Relaxed structures: GaSe

A uniaxial stress strained GaSe along [1-100]. Positive strain is tensile. The atoms and the rest of the lattice relaxed, so that the only stress is the imposed one.

GaSe (P63mc), -2% uniaxial strain along [1-100], relaxed in r2SCAN+D3(BJ):
{"group": "Cmc2_1", "cell": {"a": 3.774, "b": 6.374, "c": 32.303}, "sites": [["Ga", "4a", 0, 0.0005, 0.4985], ["Ga", "4a", 0, 0.0006, 0.4233], ["Ga", "4a", 0, 0.3349, 0.6736], ["Ga", "4a", 0, 0.3352, 0.7488], ["Se", "4a", 0, 0.0008, 0.2849], ["Se", "4a", 0, 0.0012, 0.1375], ["Se", "4a", 0, 0.3366, 0.5346], ["Se", "4a", 0, 0.3367, 0.3872]]}

GaSe (P63mc), -2% uniaxial strain along [1-100], relaxed in rVV10:
{"group": "Cmc2_1", "cell": {"a": 3.865, "b": 6.528, "c": 32.227}, "sites": [["Ga", "4a", 0, 0.0017, 0.4992], ["Ga", "4a", 0, 0.0018, 0.4223], ["Ga", "4a", 0, 0.3349, 0.673], ["Ga", "4a", 0, 0.3354, 0.7498], ["Se", "4a", 0, 0.0005, 0.2867], ["Se", "4a", 0, 0.001, 0.136], ["Se", "4a", 0, 0.3377, 0.5361], ["Se", "4a", 0, 0.3378, 0.3854]]}

GaSe (P63mc), -1% uniaxial strain along [1-100], relaxed in r2SCAN+D3(BJ):
{"group": "Cmc2_1", "cell": {"a": 3.764, "b": 6.439, "c": 32.253}, "sites": [["Ga", "4a", 0, 0.0006, 0.4986], ["Ga", "4a", 0, 0.0006, 0.4233], ["Ga", "4a", 0, 0.3341, 0.6736], ["Ga", "4a", 0, 0.3343, 0.7489], ["Se", "4a", 0, 0.0003, 0.2848], ["Se", "4a", 0, 0.0005, 0.1376], ["Se", "4a", 0, 0.3352, 0.5346], ["Se", "4a", 0, 0.3352, 0.3873]]}

GaSe (P63mc), -1% uniaxial strain along [1-100], relaxed in rVV10:
{"group": "Cmc2_1", "cell": {"a": 3.855, "b": 6.594, "c": 32.161}, "sites": [["Ga", "4a", 0, 0.0003, 0.4992], ["Ga", "4a", 0, 0.0003, 0.4222], ["Ga", "4a", 0, 0.3339, 0.6729], ["Ga", "4a", 0, 0.3342, 0.7499], ["Se", "4a", 0, 0.0003, 0.2867], ["Se", "4a", 0, 0.0006, 0.136], ["Se", "4a", 0, 0.3348, 0.5361], ["Se", "4a", 0, 0.3349, 0.3854]]}

GaSe (P63mc), +1% uniaxial strain along [1-100], relaxed in r2SCAN+D3(BJ):
{"group": "Cmc2_1", "cell": {"a": 3.746, "b": 6.569, "c": 32.117}, "sites": [["Ga", "4a", 0, 0.0016, 0.4987], ["Ga", "4a", 0, 0.0016, 0.423], ["Ga", "4a", 0, 0.3324, 0.2491], ["Ga", "4a", 0, 0.3324, 0.1734], ["Se", "4a", 0, 0.0002, 0.2848], ["Se", "4a", 0, 0.0003, 0.1377], ["Se", "4a", 0, 0.3305, 0.8873], ["Se", "4a", 0, 0.3305, 0.0344]]}

GaSe (P63mc), +1% uniaxial strain along [1-100], relaxed in rVV10:
{"group": "Cmc2_1", "cell": {"a": 3.837, "b": 6.728, "c": 32.027}, "sites": [["Ga", "4a", 0, 0.0003, 0.4994], ["Ga", "4a", 0, 0.0003, 0.422], ["Ga", "4a", 0, 0.3325, 0.2501], ["Ga", "4a", 0, 0.3328, 0.1728], ["Se", "4a", 0, 0.0003, 0.2867], ["Se", "4a", 0, 0.0006, 0.1362], ["Se", "4a", 0, 0.3318, 0.8854], ["Se", "4a", 0, 0.3319, 0.036]]}

GaSe (P63mc), +2% uniaxial strain along [1-100], relaxed in r2SCAN+D3(BJ):
{"group": "Cmc2_1", "cell": {"a": 3.738, "b": 6.634, "c": 32.038}, "sites": [["Ga", "4a", 0, 0.0047, 0.4229], ["Ga", "4a", 0, 0.0048, 0.4988], ["Ga", "4a", 0, 0.3313, 0.2492], ["Ga", "4a", 0, 0.3314, 0.1733], ["Se", "4a", 0, 0.0002, 0.2848], ["Se", "4a", 0, 0.0003, 0.1377], ["Se", "4a", 0, 0.3263, 0.0344], ["Se", "4a", 0, 0.3263, 0.8873]]}

GaSe (P63mc), +2% uniaxial strain along [1-100], relaxed in rVV10:
{"group": "Cmc2_1", "cell": {"a": 3.83, "b": 6.794, "c": 31.938}, "sites": [["Ga", "4a", 0, 0.0014, 0.4995], ["Ga", "4a", 0, 0.0015, 0.4219], ["Ga", "4a", 0, 0.3317, 0.2503], ["Ga", "4a", 0, 0.3322, 0.1727], ["Se", "4a", 0, 0.0004, 0.2867], ["Se", "4a", 0, 0.001, 0.1362], ["Se", "4a", 0, 0.3297, 0.8854], ["Se", "4a", 0, 0.3298, 0.036]]}

GaSe (P63mc), +2% uniaxial strain along [1-100], other dimensions held, relaxed in r2SCAN+D3(BJ):
{"group": "Cmc2_1", "cell": {"a": 3.755, "b": 6.634, "c": 32.184}, "sites": [["Ga", "4a", 0, 0.0022, 0.4987], ["Ga", "4a", 0, 0.0022, 0.4231], ["Ga", "4a", 0, 0.3319, 0.2491], ["Ga", "4a", 0, 0.332, 0.1735], ["Se", "4a", 0, 0.0003, 0.2844], ["Se", "4a", 0, 0.0005, 0.1381], ["Se", "4a", 0, 0.3293, 0.8877], ["Se", "4a", 0, 0.3294, 0.034]]}

GaSe (P63mc), +2% uniaxial strain along [1-100], other dimensions held, relaxed in rVV10:
{"group": "Cmc2_1", "cell": {"a": 3.846, "b": 6.794, "c": 32.094}, "sites": [["Ga", "4a", 0, 0.0005, 0.4993], ["Ga", "4a", 0, 0.0005, 0.422], ["Ga", "4a", 0, 0.3321, 0.2501], ["Ga", "4a", 0, 0.3325, 0.1728], ["Se", "4a", 0, 0.0004, 0.2864], ["Se", "4a", 0, 0.0009, 0.1365], ["Se", "4a", 0, 0.3311, 0.8857], ["Se", "4a", 0, 0.3312, 0.0356]]}
